Relaxed structures: Ge3Si3C2

In Ge3Si3C2, a fraction x of the Ge atoms was replaced by Sn. Every composition used one cell of 8 atoms with 3 of these sites, and the atoms and the lattice relaxed.

SnGe2Si3C2 (Pm), relaxed in r2SCAN (VASP):
{"group": "Pm", "cell": {"a": 6.154, "b": 3.508, "c": 6.471, "beta": 91.53}, "sites": [["C", "1b", 0.0366, 0.5, 0.3721], ["C", "1b", 0.9775, 0.5, 0.6056], ["Ge", "1a", 0.0599, 0, 0.7863], ["Ge", "1b", 0.3657, 0.5, 0.3332], ["Si", "1a", 0.4439, 0, 0.8535], ["Si", "1a", 0.5515, 0, 0.1848], ["Si", "1a", 0.941, 0, 0.2178], ["Sn", "1b", 0.624, 0.5, 0.6465]]}

SnGe2Si3C2 (Pm), relaxed in PBEsol (GPAW):
{"group": "Pm", "cell": {"a": 6.258, "b": 3.44, "c": 6.284, "beta": 91.98}, "sites": [["C", "1b", 0.3791, 0.5, 0.0337], ["C", "1b", 0.616, 0.5, 0.9778], ["Ge", "1a", 0.7991, 0, 0.0586], ["Ge", "1b", 0.315, 0.5, 0.352], ["Si", "1a", 0.189, 0, 0.5652], ["Si", "1a", 0.2187, 0, 0.9443], ["Si", "1a", 0.8507, 0, 0.4408], ["Sn", "1b", 0.6324, 0.5, 0.6277]]}

Sn2GeSi3C2 (Pm), relaxed in PBEsol (GPAW):
{"group": "Pm", "cell": {"a": 6.279, "b": 3.578, "c": 6.456, "beta": 91.11}, "sites": [["C", "1b", 0.0133, 0.5, 0.3823], ["C", "1b", 0.9488, 0.5, 0.6094], ["Ge", "1b", 0.6309, 0.5, 0.6503], ["Si", "1a", 0.4746, 0, 0.8209], ["Si", "1a", 0.5712, 0, 0.1578], ["Si", "1a", 0.9386, 0, 0.231], ["Sn", "1a", 0.0569, 0, 0.8068], ["Sn", "1b", 0.3655, 0.5, 0.3414]]}
